Magnetic moments of Sm3CoAlS7 (P63)

The starting structure is Materials Project mp-1191886.

VASP relaxed the atoms and the lattice in PBE, with PBE PAW potentials (Al, S, Co, Sm_3), a 520 eV cutoff, Gaussian smearing of 0.05 eV and 3×3×4 k-points along the computed cell's own vectors. The spins are collinear and spin–orbit coupling is left out, so no moment has an orbital part. An atom's moment is the part within a sphere round it, so the atoms' moments needn't add up to the cell's. In a test, such moments on V to Ni lay typically 0.2 to 0.4 μB from measured ordered moments. In a test, a search of spin orders like the one below ended with antiparallel spins for three in four known antiferromagnets, and with parallel ones for seven in eight ferromagnets.

Computing times, on virtual CPUs of a shared server
Method | k-points | Work | Runs | Total CPU time
PBE (VASP) | 3×3×4 | 1 cell of 24 atoms, relaxed | 3 | 77 min
A total includes any relaxation, mostly from another method's geometry, and further runs for band edges, spin states, other properties or references, whose cells and meshes can differ.

The 4f electrons of Sm are frozen in the core, as in Sm³⁺, so no computed moment includes theirs. By Hund's rules the free ion has 0.71 μB, from spin and orbit together, and a crystal's field can lower that. The PBE formation energy is against the pure elements, each relaxed by the same method. It includes the fitted corrections of Wang et al. (2021) that the Materials Project uses: −0.503 eV for each S. In a test on known compounds, such values lay typically 0.05 eV per atom from measured enthalpies, and over 0.18 in one case of ten. It doesn't show whether the crystal is stable against other compounds.

The crystal is hexagonal, P63 (No. 173), with a = 9.698 Å, c = 6.205 Å. These and the sites are of the conventional cell, and the computed one has 24 atoms.

Element | Site | Position | Spin moment in PBE, without the 4f electrons of Sm (μB)
Al | 2b | 1/3, 2/3, 0.3509 | 0.00
S | 6c | 0.1251, 0.2195, 0.1801 | 0.01
S | 6c | 0.0897, 0.5227, 0.4977 | 0.00
S | 2b | 2/3, 1/3, 0.4909 | 0.00
Co | 2a | 0, 0, 0.4339 | 0.84
Sm | 6c | 0.3745, 0.1571, 0.2747 | 0.01

Property | Method and value
Net spin moment of the 24-atom cell, without the 4f electrons of Sm | PBE gives 2.00 μB
Formation energy | PBE gives −1.853 eV/atom
Volume | PBE gives 21.06 Å³ per atom

In PBE the state given has parallel spins, and no gap or one of under 0.1 eV. Its spins started with sizes of 4 μB on Co. The crystal was first relaxed from a start with parallel spins, and one other pattern of signs was then tried at that geometry. The first state is the one given. The other had antiparallel spins that cancel, and lay 95 meV per atom of Co above it. An order that wasn't tried may lie lower. The relaxation kept the symmetry of the atoms and their starting spins. Any distortions of under 0.02 Å were then averaged out.